Relaxed structures: PbO

Sheets with different numbers of (010) layers were taken from layered PbO, stacked as in the bulk. Each sheet stands free in vacuum, and its atoms and in-plane lattice relaxed.

A sheet of PbO (Pmn21), 1 layer, unstable to distortion according to a learned potential, relaxed in rev-vdW-DF2 (VASP):
4
Lattice="3.5203 0 0 0 3.5541 0 0 0 15.7805" pbc="T T F"
Pb 0 2.113 6.496
O 1.76 0.552 7.052
O 0 2.329 8.728
Pb 1.76 0.336 9.284

A sheet of PbO (Pmn21), 4 layers, relaxed in rev-vdW-DF2 (VASP):
16
Lattice="3.5243 0 0 0 3.5614 0 0 0 33.949" pbc="T T F"
Pb 0 2.118 6.439
O 1.762 0.563 6.989
O 0 2.342 8.672
Pb 1.762 0.339 9.224
Pb 0 2.112 12.536
O 1.762 0.549 13.082
O 0 2.33 14.775
Pb 1.762 0.331 15.322
Pb 0 2.112 18.627
O 1.762 0.549 19.174
O 0 2.33 20.867
Pb 1.762 0.332 21.413
Pb 0 2.12 24.725
O 1.762 0.561 25.277
O 0 2.344 26.96
Pb 1.762 0.337 27.51
